Sn3GeS4 (Pm)

Sn3GeS4 was built from Sn3GeSe4 (Pm) by replacing Se by S.

r2SCAN+rVV10: meta-GGA DFT (our DFT code), gave the structure
HSE06: hybrid DFT (our DFT code), at the r2SCAN+rVV10 geometry
rVV10: plane-wave DFT (our DFT code), relaxed for itself

Computing times, on virtual CPUs of a shared AMD EPYC server
Method | k-points | One run
r2SCAN+rVV10 (our DFT code) | 6×6×2 | 45 s on 1 CPU
rVV10 (our DFT code) | 6×6×2 | 30 s on 1 CPU
r2SCAN (VASP) | 6×6×2 | not given
HSE06 (our DFT code) | 3×4×1 | 30 s on 1 CPU
DD-r2SCANH (our DFT code) | 3×4×1 | 44 s on 1 CPU
One run is the wall time to compute the 8-atom cell from scratch, at fixed geometry with those k-points, plus any analysis of its bands, orbitals and charges, which differs between methods. One run of DD-r2SCANH (our DFT code) leaves out the run for its permittivity.

The formation energy's elemental references include the S8 molecule.

The crystal is monoclinic (Pm). Its primitive cell in extended XYZ format, in Å:
8
Lattice="0 4.4391 -0.0051 3.8733 0 0 0 -0.0342 -11.0414" pbc="T T T"
Ge 1.937 1.059 -8.399
S 0 2.594 -8.18
S 0 0.401 -2.576
S 1.937 2.616 -0.352
S 1.937 0.526 -6.041
Sn 0 4.319 -10.992
Sn 0 3.228 -5.617
Sn 1.937 2.14 -2.912

Property | Method and value
Band gap (eV) | r2SCAN+rVV10 gives 0.94, HSE06 gives 1.14, rVV10 gives 0.87
Formation energy (eV/atom) | r2SCAN+rVV10 gives −0.510, rVV10 gives −0.567
Volume per atom (Å³) | r2SCAN+rVV10 gives 23.73, rVV10 gives 25.04
Bulk modulus (GPa) | rVV10 gives 31

In r2SCAN+rVV10 the gap is indirect; the valence edge is mainly S p and Sn s. Local-orbital LDA in the program CP2K disagrees on the band gap, giving 0.51 eV.

The measured band gap is 1.27 eV (Im et al., 2014; on samples of about this composition whose sites are disordered), while HSE06 gives 1.14 eV. The measured smallest direct gap is 1.31 eV (Im et al., 2014; on samples of about this composition whose sites are disordered), while r2SCAN+rVV10 gives 1.35 eV.

The polar vibrations of monochalcogenides of Ge, Sn or Pb are sensitive to the pseudopotential, the basis and, with a narrow gap or none, the k-mesh. Under one functional, two programs can differ on them by tens of cm⁻¹, and even on whether the cell is stable, so a difference between methods needn't come from the functional. At 0 K, r2SCAN+rVV10 finds no imaginary vibration at the zone centre.